EuPtGe2 (Immm)

The starting structure is that of PrPtGe2 (Immm), with Pr replaced by Eu.

Method
VASP relaxed the atoms and the lattice in PBE+U, with PBE PAW potentials (Ge_d, Eu, Pt), a 520 eV cutoff, Gaussian smearing of 0.1 eV, U = 6 eV on Eu f and 6×6×6 k-points along the computed cell's own vectors. The spins are collinear and spin–orbit coupling is left out, so no moment has an orbital part. An atom's moment is the part within a sphere round it, so the atoms' moments needn't add up to the cell's. In a test, a search of spin orders like the one below ended with antiparallel spins for three in four known antiferromagnets, and with parallel ones for seven in eight ferromagnets.

Computing times, on virtual CPUs of a shared Intel Xeon server
Method | k-points | Work | Runs | Total CPU time
PBE+U (VASP) | 6×6×6 | 1 cell of 16 atoms, relaxed | 5 | 92 h
A total includes any relaxation, mostly from another method's geometry, and further runs for band edges, spin states, other properties or references, whose cells and meshes can differ.

The PBE+U formation energy is against the pure elements, each relaxed by the same method, and has no fitted corrections. In a test on known compounds, such values lay typically 0.05 eV per atom from measured enthalpies, and over 0.18 in one case of ten. It doesn't show whether the crystal is stable against other compounds.

Structure
The crystal is orthorhombic (Immm). Its 16-atom cell in POSCAR format:
EuPtGe2
1.0
-4.545 0 0
0 9.0447 0
2.2725 -4.5223 -8.2437
Ge Eu Pt
8 4 4
Direct
0.5791 0.0791 0.1582
0.4209 0.9209 0.8418
0.5754 0.5754 0.1507
0.4246 0.4246 0.8493
0.8038 0.9531 0.6076
0.1962 0.0469 0.3924
0.8038 0.6545 0.6076
0.1962 0.3455 0.3924
0 0.7463 0
0 0.2537 0
0.2032 0.7032 0.4063
0.7968 0.2968 0.5937
0.6493 0.8999 0.2986
0.3507 0.1001 0.7014
0.6493 0.3986 0.2986
0.3507 0.6014 0.7014

Spin moments in μB, in the same order of atoms:
PBE+U: 0.00 0.00 0.00 0.00 −0.01 −0.01 −0.01 −0.01 6.71 6.71 6.69 6.69 −0.02 −0.02 −0.02 −0.02

Results
Net spin moment of the 16-atom cell: PBE+U gives 28.22 μB
Formation energy: PBE+U gives −0.733 eV/atom
Volume: PBE+U gives 21.18 Å³ per atom

In PBE+U the state given has parallel spins, and no gap or one of under 0.1 eV. Its spins started with sizes of 7 μB on Eu. The crystal was first relaxed from a start with parallel spins, and two other patterns of signs were then tried at that geometry. The first state is the one given. The nearest other had antiparallel spins that cancel, and lay within 1 meV per atom of Eu of it, above or below. So small a difference leaves the true order open. The relaxation kept the symmetry of the atoms and their starting spins. Any distortions of under 0.02 Å were then averaged out.